Relaxed structures: NbSe2

In NbSe2, one Nb atom in 12 (site 3 of 3) was replaced by Al, Ag or W. All runs used one cell of 36 atoms, in which the atoms and the lattice relaxed.

NbSe2 (P-6m2), relaxed in optPBE-vdW (VASP):
{"group": "P-6m2", "cell": {"a": 3.493, "c": 26.116}, "sites": [["Nb", "1a", 0, 0, 0], ["Nb", "1f", "2/3", "1/3", 0.5], ["Nb", "2g", 0, 0, 0.2483], ["Se", "2g", 0, 0, 0.4354], ["Se", "2h", "1/3", "2/3", 0.184], ["Se", "2h", "1/3", "2/3", 0.3131], ["Se", "2i", "2/3", "1/3", 0.0646]]}

NbSe2 (P-6m2), relaxed in HSE06+D3(BJ) (our DFT code):
{"group": "P-6m2", "cell": {"a": 3.387, "c": 24.184}, "sites": [["Nb", "1a", 0, 0, 0], ["Nb", "1f", "2/3", "1/3", 0.5], ["Nb", "2g", 0, 0, 0.2474], ["Se", "2g", 0, 0, 0.4313], ["Se", "2h", "1/3", "2/3", 0.1791], ["Se", "2h", "1/3", "2/3", 0.3164], ["Se", "2i", "2/3", "1/3", 0.0687]]}

Al substituting for Nb (site 3 of 3) in NbSe2 (P-6m2), 1 in 12, relaxed in r2SCAN+D3(BJ) (our DFT code):
{"group": "P31m", "cell": {"a": 6.004, "c": 25.384}, "sites": [["Al", "1a", 0, 0, 0.2537], ["Nb", "1a", 0, 0, 0.7519], ["Nb", "1a", 0, 0, 0], ["Nb", "2b", "1/3", "2/3", 0.2458], ["Nb", "2b", "1/3", "2/3", 0.7519], ["Nb", "2b", "1/3", "2/3", 0.9998], ["Nb", "3c", 0, 0.3334, 0.5002], ["Se", "1a", 0, 0, 0.4347], ["Se", "1a", 0, 0, 0.5656], ["Se", "2b", "1/3", "2/3", 0.4349], ["Se", "2b", "1/3", "2/3", 0.5656], ["Se", "3c", 0, 0.3333, 0.9346], ["Se", "3c", 0, 0.3334, 0.0653], ["Se", "3c", 0, 0.6589, 0.3132], ["Se", "3c", 0, 0.6667, 0.6864], ["Se", "3c", 0, 0.6667, 0.817], ["Se", "3c", 0, 0.6668, 0.1826]]}

Al substituting for Nb (site 3 of 3) in NbSe2 (P-6m2), 1 in 12, relaxed in rVV10 (our DFT code):
{"group": "P31m", "cell": {"a": 6.101, "c": 25.517}, "sites": [["Al", "1a", 0, 0, 0.2676], ["Nb", "1a", 0, 0, 0.752], ["Nb", "1a", 0, 0, 0.9999], ["Nb", "2b", "1/3", "2/3", 0.2412], ["Nb", "2b", "1/3", "2/3", 0.7521], ["Nb", "2b", "1/3", "2/3", 0.9997], ["Nb", "3c", 0, 0.3334, 0.5001], ["Se", "1a", 0, 0, 0.4337], ["Se", "1a", 0, 0, 0.5663], ["Se", "2b", "1/3", "2/3", 0.4342], ["Se", "2b", "1/3", "2/3", 0.5664], ["Se", "3c", 0, 0.3332, 0.9339], ["Se", "3c", 0, 0.3338, 0.066], ["Se", "3c", 0, 0.6453, 0.3135], ["Se", "3c", 0, 0.6667, 0.6857], ["Se", "3c", 0, 0.6667, 0.818], ["Se", "3c", 0, 0.67, 0.1805]]}

Al substituting for Nb (site 3 of 3) in NbSe2 (P-6m2), 1 in 12, relaxed in optPBE-vdW (VASP):
{"group": "P31m", "cell": {"a": 6.067, "c": 26.097}, "sites": [["Al", "1a", 0, 0, 0.2575], ["Nb", "1a", 0, 0, 0.0001], ["Nb", "1a", 0, 0, 0.752], ["Nb", "2b", "1/3", "2/3", 0.2441], ["Nb", "2b", "1/3", "2/3", 0.752], ["Nb", "2b", "1/3", "2/3", 0.9999], ["Nb", "3c", 0, 0.3334, 0.5002], ["Se", "1a", 0, 0, 0.4356], ["Se", "1a", 0, 0, 0.5648], ["Se", "2b", "1/3", "2/3", 0.4359], ["Se", "2b", "1/3", "2/3", 0.5648], ["Se", "3c", 0, 0.3332, 0.9357], ["Se", "3c", 0, 0.3336, 0.0645], ["Se", "3c", 0, 0.6539, 0.312], ["Se", "3c", 0, 0.6667, 0.6873], ["Se", "3c", 0, 0.6667, 0.8163], ["Se", "3c", 0, 0.6676, 0.1828]]}

Al substituting for Nb (site 3 of 3) in NbSe2 (P-6m2), 1 in 12, relaxed in HSE06+D3(BJ) (our DFT code):
{"group": "P31m", "cell": {"a": 5.884, "c": 24.196}, "sites": [["Al", "1a", 0, 0, 0.2534], ["Nb", "1a", 0, 0, 0.7526], ["Nb", "1a", 0, 0, 0.9999], ["Nb", "2b", "1/3", "2/3", 0.2451], ["Nb", "2b", "1/3", "2/3", 0.7527], ["Nb", "2b", "1/3", "2/3", 0.9996], ["Nb", "3c", 0, 0.3331, 0.5002], ["Se", "1a", 0, 0, 0.4314], ["Se", "1a", 0, 0, 0.5688], ["Se", "2b", "1/3", "2/3", 0.4319], ["Se", "2b", "1/3", "2/3", 0.5688], ["Se", "3c", 0, 0.3333, 0.9313], ["Se", "3c", 0, 0.3338, 0.0682], ["Se", "3c", 0, 0.6584, 0.3158], ["Se", "3c", 0, 0.6667, 0.6838], ["Se", "3c", 0, 0.6667, 0.8208], ["Se", "3c", 0, 0.6671, 0.179]]}

Ag substituting for Nb (site 3 of 3) in NbSe2 (P-6m2), 1 in 12, relaxed in r2SCAN+D3(BJ) (our DFT code):
{"group": "P31m", "cell": {"a": 6.022, "c": 25.199}, "sites": [["Ag", "1a", 0, 0, 0.2507], ["Nb", "1a", 0, 0, 0.0009], ["Nb", "1a", 0, 0, 0.7515], ["Nb", "2b", "1/3", "2/3", 0.0004], ["Nb", "2b", "1/3", "2/3", 0.2482], ["Nb", "2b", "1/3", "2/3", 0.7515], ["Nb", "3c", 0, 0.3329, 0.4988], ["Se", "1a", 0, 0, 0.4329], ["Se", "1a", 0, 0, 0.5646], ["Se", "2b", "1/3", "2/3", 0.4334], ["Se", "2b", "1/3", "2/3", 0.5646], ["Se", "3c", 0, 0.333, 0.935], ["Se", "3c", 0, 0.3342, 0.0662], ["Se", "3c", 0, 0.6392, 0.3165], ["Se", "3c", 0, 0.6443, 0.1821], ["Se", "3c", 0, 0.6666, 0.6856], ["Se", "3c", 0, 0.6667, 0.8169]]}

Ag substituting for Nb (site 3 of 3) in NbSe2 (P-6m2), 1 in 12, relaxed in rVV10 (our DFT code):
{"group": "P31m", "cell": {"a": 6.11, "c": 25.353}, "sites": [["Ag", "1a", 0, 0, 0.2508], ["Nb", "1a", 0, 0, 0.0009], ["Nb", "1a", 0, 0, 0.7517], ["Nb", "2b", "1/3", "2/3", 0.0002], ["Nb", "2b", "1/3", "2/3", 0.2477], ["Nb", "2b", "1/3", "2/3", 0.7517], ["Nb", "3c", 0, 0.3325, 0.499], ["Se", "1a", 0, 0, 0.4323], ["Se", "1a", 0, 0, 0.5657], ["Se", "2b", "1/3", "2/3", 0.4329], ["Se", "2b", "1/3", "2/3", 0.5656], ["Se", "3c", 0, 0.3328, 0.9341], ["Se", "3c", 0, 0.3346, 0.0668], ["Se", "3c", 0, 0.6385, 0.3172], ["Se", "3c", 0, 0.6445, 0.1809], ["Se", "3c", 0, 0.6666, 0.685], ["Se", "3c", 0, 0.6667, 0.8179]]}

Ag substituting for Nb (site 3 of 3) in NbSe2 (P-6m2), 1 in 12, relaxed in optPBE-vdW (VASP):
{"group": "P31m", "cell": {"a": 6.08, "c": 25.976}, "sites": [["Ag", "1a", 0, 0, 0.2513], ["Nb", "1a", 0, 0, 0.0008], ["Nb", "1a", 0, 0, 0.7516], ["Nb", "2b", "1/3", "2/3", 0.0003], ["Nb", "2b", "1/3", "2/3", 0.2475], ["Nb", "2b", "1/3", "2/3", 0.7517], ["Nb", "3c", 0, 0.3329, 0.499], ["Se", "1a", 0, 0, 0.4341], ["Se", "1a", 0, 0, 0.5638], ["Se", "2b", "1/3", "2/3", 0.4346], ["Se", "2b", "1/3", "2/3", 0.5638], ["Se", "3c", 0, 0.333, 0.9359], ["Se", "3c", 0, 0.3343, 0.0651], ["Se", "3c", 0, 0.6365, 0.3153], ["Se", "3c", 0, 0.6453, 0.1826], ["Se", "3c", 0, 0.6667, 0.6868], ["Se", "3c", 0, 0.6667, 0.8161]]}

Ag substituting for Nb (site 3 of 3) in NbSe2 (P-6m2), 1 in 12, relaxed in HSE06+D3(BJ) (our DFT code):
{"group": "P31m", "cell": {"a": 5.898, "c": 23.972}, "sites": [["Ag", "1a", 0, 0, 0.249], ["Nb", "1a", 0, 0, 0.0011], ["Nb", "1a", 0, 0, 0.7521], ["Nb", "2b", "1/3", "2/3", 0.0006], ["Nb", "2b", "1/3", "2/3", 0.2481], ["Nb", "2b", "1/3", "2/3", 0.7522], ["Nb", "3c", 0, 0.3324, 0.4982], ["Se", "1a", 0, 0, 0.429], ["Se", "1a", 0, 0, 0.5676], ["Se", "2b", "1/3", "2/3", 0.4296], ["Se", "2b", "1/3", "2/3", 0.5674], ["Se", "3c", 0, 0.3328, 0.9319], ["Se", "3c", 0, 0.3349, 0.0697], ["Se", "3c", 0, 0.6416, 0.3198], ["Se", "3c", 0, 0.6434, 0.1785], ["Se", "3c", 0, 0.6665, 0.6829], ["Se", "3c", 0, 0.6667, 0.8209]]}

W substituting for Nb (site 3 of 3) in NbSe2 (P-6m2), 1 in 12, relaxed in r2SCAN+D3(BJ) (our DFT code) (doubtful):
{"group": "P31m", "cell": {"a": 5.972, "c": 25.333}, "sites": [["Nb", "1a", 0, 0, 0.0003], ["Nb", "1a", 0, 0, 0.7516], ["Nb", "2b", "1/3", "2/3", 0.0002], ["Nb", "2b", "1/3", "2/3", 0.2486], ["Nb", "2b", "1/3", "2/3", 0.7516], ["Nb", "3c", 0, 0.3334, 0.4996], ["Se", "1a", 0, 0, 0.4339], ["Se", "1a", 0, 0, 0.5653], ["Se", "2b", "1/3", "2/3", 0.4339], ["Se", "2b", "1/3", "2/3", 0.5653], ["Se", "3c", 0, 0.3333, 0.9345], ["Se", "3c", 0, 0.3333, 0.0659], ["Se", "3c", 0, 0.6667, 0.8171], ["Se", "3c", 0, 0.6667, 0.6857], ["Se", "3c", 0, 0.6733, 0.184], ["Se", "3c", 0, 0.6738, 0.3136], ["W", "1a", 0, 0, 0.2485]]}

W substituting for Nb (site 3 of 3) in NbSe2 (P-6m2), 1 in 12, relaxed in rVV10 (our DFT code):
{"group": "P31m", "cell": {"a": 6.058, "c": 25.518}, "sites": [["Nb", "1a", 0, 0, 0.0002], ["Nb", "1a", 0, 0, 0.7516], ["Nb", "2b", "1/3", "2/3", 0.0002], ["Nb", "2b", "1/3", "2/3", 0.2486], ["Nb", "2b", "1/3", "2/3", 0.7516], ["Nb", "3c", 0, 0.3334, 0.4997], ["Se", "1a", 0, 0, 0.4333], ["Se", "1a", 0, 0, 0.5662], ["Se", "2b", "1/3", "2/3", 0.4332], ["Se", "2b", "1/3", "2/3", 0.5662], ["Se", "3c", 0, 0.3333, 0.0666], ["Se", "3c", 0, 0.3333, 0.9337], ["Se", "3c", 0, 0.6667, 0.8178], ["Se", "3c", 0, 0.6667, 0.6849], ["Se", "3c", 0, 0.6727, 0.1832], ["Se", "3c", 0, 0.6732, 0.3144], ["W", "1a", 0, 0, 0.2485]]}

W substituting for Nb (site 3 of 3) in NbSe2 (P-6m2), 1 in 12, relaxed in optPBE-vdW (VASP):
{"group": "P31m", "cell": {"a": 6.03, "c": 26.123}, "sites": [["Nb", "1a", 0, 0, 0.0001], ["Nb", "1a", 0, 0, 0.7515], ["Nb", "2b", "1/3", "2/3", 0.0001], ["Nb", "2b", "1/3", "2/3", 0.2487], ["Nb", "2b", "1/3", "2/3", 0.7515], ["Nb", "3c", 0, 0.3334, 0.4997], ["Se", "1a", 0, 0, 0.435], ["Se", "1a", 0, 0, 0.5644], ["Se", "2b", "1/3", "2/3", 0.435], ["Se", "2b", "1/3", "2/3", 0.5644], ["Se", "3c", 0, 0.3333, 0.9354], ["Se", "3c", 0, 0.3333, 0.0648], ["Se", "3c", 0, 0.6667, 0.816], ["Se", "3c", 0, 0.6667, 0.6866], ["Se", "3c", 0, 0.6728, 0.185], ["Se", "3c", 0, 0.6731, 0.3128], ["W", "1a", 0, 0, 0.2487]]}

W substituting for Nb (site 3 of 3) in NbSe2 (P-6m2), 1 in 12, relaxed in HSE06+D3(BJ) (our DFT code):
{"group": "P31m", "cell": {"a": 5.85, "c": 24.167}, "sites": [["Nb", "1a", 0, 0, 0.0002], ["Nb", "1a", 0, 0, 0.7526], ["Nb", "2b", "1/3", "2/3", 0.0002], ["Nb", "2b", "1/3", "2/3", 0.2478], ["Nb", "2b", "1/3", "2/3", 0.7525], ["Nb", "3c", 0, 0.3335, 0.4995], ["Se", "1a", 0, 0, 0.4307], ["Se", "1a", 0, 0, 0.5684], ["Se", "2b", "1/3", "2/3", 0.4306], ["Se", "2b", "1/3", "2/3", 0.5685], ["Se", "3c", 0, 0.3333, 0.9314], ["Se", "3c", 0, 0.3334, 0.0691], ["Se", "3c", 0, 0.6667, 0.821], ["Se", "3c", 0, 0.6667, 0.6833], ["Se", "3c", 0, 0.6721, 0.1801], ["Se", "3c", 0, 0.673, 0.316], ["W", "1a", 0, 0, 0.2476]]}
